Relaxed structures: MgCd2Se3

Biaxial strain was applied to MgCd2Se3 in the (001) plane. Positive strain is tensile. Indices refer to the conventional cell of the ordered crystal (Cmc21). On the hexagonal axes of the simpler crystal in which Mg and Cd aren't told apart, (001) is of the type {0001}. The atoms and the rest of the lattice relaxed, so that the only stress is the imposed one.

MgCd2Se3 (Cmc21), relaxed in HSE06 (our DFT code):
{"group": "Cmc2_1", "cell": {"a": 12.908, "b": 7.453, "c": 7.008}, "sites": [["Cd", "8b", 0.1655, 0.3317, 0.9996], ["Mg", "4a", 0, 0.1648, 0.4991], ["Se", "4a", 0, 0.1582, 0.1307], ["Se", "8b", 0.1628, 0.3299, 0.6194]]}

MgCd2Se3 (Cmc21), relaxed in HISS (our DFT code):
{"group": "Cmc2_1", "cell": {"a": 12.845, "b": 7.417, "c": 6.976}, "sites": [["Cd", "8b", 0.1656, 0.3318, 0.9996], ["Mg", "4a", 0, 0.1651, 0.4991], ["Se", "4a", 0, 0.1588, 0.1301], ["Se", "8b", 0.1631, 0.3302, 0.6197]]}

MgCd2Se3 (Cmc21), relaxed in WC (SIESTA):
{"group": "Cmc2_1", "cell": {"a": 12.811, "b": 7.407, "c": 6.935}, "sites": [["Cd", "8b", 0.1657, 0.331, 0.9998], ["Mg", "4a", 0, 0.1667, 0.5001], ["Se", "4a", 0, 0.16, 0.1282], ["Se", "8b", 0.1644, 0.3326, 0.6199]]}

MgCd2Se3 (Cmc21), -2% biaxial strain in the (001) plane, relaxed in HSE06 (our DFT code):
{"group": "Cmc2_1", "cell": {"a": 12.65, "b": 7.303, "c": 7.128}, "sites": [["Cd", "8b", 0.1653, 0.3315, 0.9955], ["Mg", "4a", 0, 0.1644, 0.4957], ["Se", "4a", 0, 0.1577, 0.1347], ["Se", "8b", 0.1625, 0.3296, 0.6232]]}

MgCd2Se3 (Cmc21), -2% biaxial strain in the (001) plane, relaxed in PBEsol (our DFT code):
{"group": "Cmc2_1", "cell": {"a": 12.547, "b": 7.245, "c": 7.088}, "sites": [["Cd", "8b", 0.1657, 0.3317, 0.0047], ["Mg", "4a", 0, 0.1651, 0.5052], ["Se", "4a", 0, 0.1591, 0.8668], ["Se", "8b", 0.1633, 0.3306, 0.3753]]}

MgCd2Se3 (Cmc21), -2% biaxial strain in the (001) plane, relaxed in r2SCAN (our DFT code):
{"group": "Cmc2_1", "cell": {"a": 12.628, "b": 7.292, "c": 7.123}, "sites": [["Cd", "8b", 0.1653, 0.3313, 0.9952], ["Mg", "4a", 0, 0.1644, 0.4956], ["Se", "4a", 0, 0.1574, 0.1353], ["Se", "8b", 0.1624, 0.3296, 0.6232]]}

MgCd2Se3 (Cmc21), -1% biaxial strain in the (001) plane, relaxed in HSE06 (our DFT code):
{"group": "Cmc2_1", "cell": {"a": 12.779, "b": 7.378, "c": 7.068}, "sites": [["Cd", "8b", 0.1654, 0.3316, 0.0024], ["Mg", "4a", 0, 0.1647, 0.5026], ["Se", "4a", 0, 0.1579, 0.8674], ["Se", "8b", 0.1626, 0.3298, 0.3787]]}

MgCd2Se3 (Cmc21), -1% biaxial strain in the (001) plane, relaxed in PBEsol (our DFT code):
{"group": "Cmc2_1", "cell": {"a": 12.675, "b": 7.318, "c": 7.023}, "sites": [["Cd", "8b", 0.1658, 0.3317, 0.9974], ["Mg", "4a", 0, 0.1653, 0.4967], ["Se", "4a", 0, 0.1594, 0.1311], ["Se", "8b", 0.1634, 0.3307, 0.6226]]}

MgCd2Se3 (Cmc21), -1% biaxial strain in the (001) plane, relaxed in r2SCAN (our DFT code):
{"group": "Cmc2_1", "cell": {"a": 12.757, "b": 7.366, "c": 7.062}, "sites": [["Cd", "8b", 0.1654, 0.3315, 0.0025], ["Mg", "4a", 0, 0.1646, 0.5029], ["Se", "4a", 0, 0.1575, 0.867], ["Se", "8b", 0.1625, 0.3297, 0.3787]]}

MgCd2Se3 (Cmc21), +1% biaxial strain in the (001) plane, relaxed in HSE06 (our DFT code):
{"group": "Cmc2_1", "cell": {"a": 13.037, "b": 7.527, "c": 6.948}, "sites": [["Cd", "8b", 0.1655, 0.3318, 0.0016], ["Mg", "4a", 0, 0.165, 0.5008], ["Se", "4a", 0, 0.1584, 0.1287], ["Se", "8b", 0.1629, 0.33, 0.6175]]}

MgCd2Se3 (Cmc21), +1% biaxial strain in the (001) plane, relaxed in PBEsol (our DFT code):
{"group": "Cmc2_1", "cell": {"a": 12.931, "b": 7.466, "c": 6.895}, "sites": [["Cd", "8b", 0.1658, 0.3318, 0.9984], ["Mg", "4a", 0, 0.1657, 0.4992], ["Se", "4a", 0, 0.16, 0.8729], ["Se", "8b", 0.1638, 0.3312, 0.3816]]}

MgCd2Se3 (Cmc21), +1% biaxial strain in the (001) plane, relaxed in r2SCAN (our DFT code):
{"group": "Cmc2_1", "cell": {"a": 13.015, "b": 7.515, "c": 6.937}, "sites": [["Cd", "8b", 0.1656, 0.3316, 0.9982], ["Mg", "4a", 0, 0.165, 0.4994], ["Se", "4a", 0, 0.158, 0.8712], ["Se", "8b", 0.1628, 0.33, 0.3826]]}

MgCd2Se3 (Cmc21), +2% biaxial strain in the (001) plane, relaxed in HSE06 (our DFT code):
{"group": "Cmc2_1", "cell": {"a": 13.166, "b": 7.602, "c": 6.887}, "sites": [["Cd", "8b", 0.1656, 0.3318, 0.0036], ["Mg", "4a", 0, 0.1652, 0.5026], ["Se", "4a", 0, 0.1587, 0.1268], ["Se", "8b", 0.1631, 0.3301, 0.6156]]}

MgCd2Se3 (Cmc21), +2% biaxial strain in the (001) plane, relaxed in PBEsol (our DFT code):
{"group": "Cmc2_1", "cell": {"a": 13.059, "b": 7.54, "c": 6.829}, "sites": [["Cd", "8b", 0.1659, 0.3318, 0.9963], ["Mg", "4a", 0, 0.1659, 0.497], ["Se", "4a", 0, 0.1603, 0.875], ["Se", "8b", 0.164, 0.3313, 0.3838]]}

MgCd2Se3 (Cmc21), +2% biaxial strain in the (001) plane, relaxed in r2SCAN (our DFT code):
{"group": "Cmc2_1", "cell": {"a": 13.143, "b": 7.59, "c": 6.874}, "sites": [["Cd", "8b", 0.1656, 0.3317, 0.004], ["Mg", "4a", 0, 0.1652, 0.5024], ["Se", "4a", 0, 0.1583, 0.1267], ["Se", "8b", 0.1629, 0.3301, 0.6154]]}

MgCd2Se3 (Cmc21), +2% biaxial strain in the (001) plane, relaxed in HISS (our DFT code):
{"group": "Cmc2_1", "cell": {"a": 13.102, "b": 7.565, "c": 6.855}, "sites": [["Cd", "8b", 0.1657, 0.3319, 0.0036], ["Mg", "4a", 0, 0.1654, 0.5027], ["Se", "4a", 0, 0.1594, 0.1261], ["Se", "8b", 0.1634, 0.3305, 0.6159]]}

MgCd2Se3 (Cmc21), +2% biaxial strain in the (001) plane, relaxed in WC (SIESTA):
{"group": "Cmc2_1", "cell": {"a": 13.069, "b": 7.555, "c": 6.799}, "sites": [["Cd", "8b", 0.1659, 0.3315, 0.0042], ["Mg", "4a", 0, 0.1666, 0.5048], ["Se", "4a", 0, 0.1612, 0.1239], ["Se", "8b", 0.1648, 0.3327, 0.6154]]}

MgCd2Se3 (Cmc21), +2% biaxial strain in the (001) plane, other dimensions held, relaxed in HSE06 (our DFT code):
{"group": "Cmc2_1", "cell": {"a": 13.166, "b": 7.602, "c": 7.008}, "sites": [["Cd", "8b", 0.1656, 0.3319, 0.0016], ["Mg", "4a", 0, 0.165, 0.5009], ["Se", "4a", 0, 0.1589, 0.1283], ["Se", "8b", 0.1631, 0.3301, 0.6177]]}

MgCd2Se3 (Cmc21), +2% biaxial strain in the (001) plane, other dimensions held, relaxed in PBEsol (our DFT code):
{"group": "Cmc2_1", "cell": {"a": 13.059, "b": 7.54, "c": 6.96}, "sites": [["Cd", "8b", 0.1659, 0.332, 0.9985], ["Mg", "4a", 0, 0.1657, 0.4992], ["Se", "4a", 0, 0.1606, 0.8734], ["Se", "8b", 0.1641, 0.3313, 0.3813]]}

MgCd2Se3 (Cmc21), +2% biaxial strain in the (001) plane, other dimensions held, relaxed in r2SCAN (our DFT code):
{"group": "Cmc2_1", "cell": {"a": 13.143, "b": 7.59, "c": 7.0}, "sites": [["Cd", "8b", 0.1656, 0.3318, 0.0017], ["Mg", "4a", 0, 0.165, 0.5006], ["Se", "4a", 0, 0.1585, 0.1285], ["Se", "8b", 0.163, 0.3301, 0.6176]]}
